Relaxed structures: ScInW2O8

In ScInW2O8, a fraction x of the W atoms was replaced by Cr. Every composition used one cell of 12 atoms with 2 of these sites, and the atoms and the lattice relaxed.

ScInW2O8 (P-3m1), relaxed in HSE06 (VASP):
{"group": "P-3m1", "cell": {"a": 5.853, "c": 7.548}, "sites": [["In", "1b", 0, 0, 0.5], ["O", "2d", "1/3", "2/3", 0.4705], ["O", "6i", 0.1658, 0.3316, 0.1655], ["Sc", "1a", 0, 0, 0], ["W", "2d", "1/3", "2/3", 0.2404]]}

ScInW2O8 (P-3m1), relaxed in PBEsol (VASP):
{"group": "P-3m1", "cell": {"a": 5.838, "c": 7.239}, "sites": [["In", "1b", 0, 0, 0.5], ["O", "2d", "1/3", "2/3", 0.4939], ["O", "6i", 0.1644, 0.3288, 0.173], ["Sc", "1a", 0, 0, 0], ["W", "2d", "1/3", "2/3", 0.2519]]}

ScInW2O8 (P-3m1), relaxed in r2SCAN (VASP):
{"group": "P-3m1", "cell": {"a": 5.854, "c": 7.292}, "sites": [["In", "1b", 0, 0, 0.5], ["O", "2d", "1/3", "2/3", 0.4906], ["O", "6i", 0.1651, 0.3301, 0.1722], ["Sc", "1a", 0, 0, 0], ["W", "2d", "1/3", "2/3", 0.2507]]}

ScInW2O8 (P-3m1), relaxed in LDA+U (GPAW):
{"group": "P-3m1", "cell": {"a": 5.742, "c": 7.035}, "sites": [["In", "1b", 0, 0, 0.5], ["O", "2d", "1/3", "2/3", 0.5012], ["O", "6i", 0.1645, 0.329, 0.1763], ["Sc", "1a", 0, 0, 0], ["W", "2d", "1/3", "2/3", 0.2566]]}

ScInCrWO8 (P3m1), unstable to distortion according to a learned potential, relaxed in PBEsol (VASP) (doubtful: two programs disagree under PBEsol):
{"group": "P3m1", "cell": {"a": 5.704, "c": 7.196}, "sites": [["Cr", "1b", "1/3", "2/3", 0.2518], ["In", "1a", 0, 0, 0.4832], ["O", "1b", "1/3", "2/3", 0.4752], ["O", "1c", "2/3", "1/3", 0.5046], ["O", "3d", 0.1726, 0.3453, 0.1805], ["O", "3d", 0.3232, 0.1616, 0.8291], ["Sc", "1a", 0, 0, 0.0082], ["W", "1c", "2/3", "1/3", 0.7481]]}

ScInCrWO8 (P3m1), unstable to distortion according to a learned potential, relaxed in r2SCAN (VASP) (doubtful: two programs disagree under PBEsol):
{"group": "P3m1", "cell": {"a": 5.718, "c": 7.269}, "sites": [["Cr", "1b", "1/3", "2/3", 0.2519], ["In", "1a", 0, 0, 0.4716], ["O", "1b", "1/3", "2/3", 0.4747], ["O", "1c", "2/3", "1/3", 0.5081], ["O", "3d", 0.1716, 0.3432, 0.1824], ["O", "3d", 0.3255, 0.1628, 0.8309], ["Sc", "1a", 0, 0, 0.0049], ["W", "1c", "2/3", "1/3", 0.749]]}

ScInCrWO8 (P3m1), unstable to distortion according to a learned potential, relaxed in LDA+U (GPAW):
{"group": "P3m1", "cell": {"a": 5.621, "c": 6.971}, "sites": [["Cr", "1b", "1/3", "2/3", 0.2571], ["In", "1a", 0, 0, 0.4843], ["O", "1b", "1/3", "2/3", 0.4852], ["O", "1c", "2/3", "1/3", 0.4958], ["O", "3d", 0.1715, 0.343, 0.1846], ["O", "3d", 0.3236, 0.1618, 0.8246], ["Sc", "1a", 0, 0, 0.0075], ["W", "1c", "2/3", "1/3", 0.7424]]}

ScInCr2O8 (P-3m1), relaxed in r2SCAN (VASP):
{"group": "P-3m1", "cell": {"a": 5.586, "c": 7.083}, "sites": [["Cr", "2d", "1/3", "2/3", 0.2556], ["In", "1b", 0, 0, 0.5], ["O", "2d", "1/3", "2/3", 0.4842], ["O", "6i", 0.169, 0.338, 0.183], ["Sc", "1a", 0, 0, 0]]}
